Monoclinic Sr4Cd4Pb3Te3 from first principles

The starting structure is that of Sr2Zn2As3 (C2/m), with As replaced by equal parts of Pb and Te and Zn replaced by Cd in one ordered arrangement.

How was it computed?
The geometry is from PBE (420 eV cutoff) under symmetry constraints. Values from the machine-learned potential PET-OMAD-S follow a separate relaxation.

Computing times, on virtual CPUs of a shared Intel Xeon (Granite Rapids) server
Method | k-points | One run
PBE | 7×7×7 | 2.5 min on 4 CPUs
PET-OMAD-S | n/a | under 1 s on 1 CPU
One run is the wall time to compute the 14-atom cell from scratch, at fixed geometry with those k-points, plus any analysis of its bands, orbitals and charges, which differs between methods.

The density of states is a broadened average over interpolated bands, and can be 20% or more from the value at the Fermi level itself. The k-mesh alone can make changes of about 3% in the density of states, so its trend here is hardly resolved.

Where are the atoms?
The crystal is monoclinic (Cm). Its primitive cell in POSCAR format:
Sr4Cd4Pb3Te3
1.0
1.132 -4.3668 0
7.859 4.3674 0.0004
0.7409 2.5222 12.171
Sr Cd Te Pb
4 4 3 3
Direct
0.7426 0.1414 0.3438
0.2597 0.8844 0.6349
0.5975 0.2346 0.9603
0.4203 0.7807 0.06
0.9746 0.2229 0.7263
0.0208 0.742 0.2996
0.5984 0.5192 0.6777
0.3937 0.4684 0.319
0.1053 0.0549 0.1557
0.6155 0.7731 0.4579
0.3884 0.2513 0.5255
0.8717 0.9006 0.8428
0.8246 0.4853 0.1639
0.1868 0.541 0.8325

What does the calculation predict?
Property | PBE | PET-OMAD-S
Formation energy (eV/atom) | −0.595 | −0.597
Volume per atom (Å³) | 34.13 | 31.73
Bulk modulus (GPa) | n/a | 31
Density of states within 0.4 eV of E_F (states/eV per atom) | 0.32 | n/a

It has no band gap in PBE.

What is known of its stability?
At 0 K, PET-OMAD-S finds no imaginary vibration in a supercell of 28 atoms.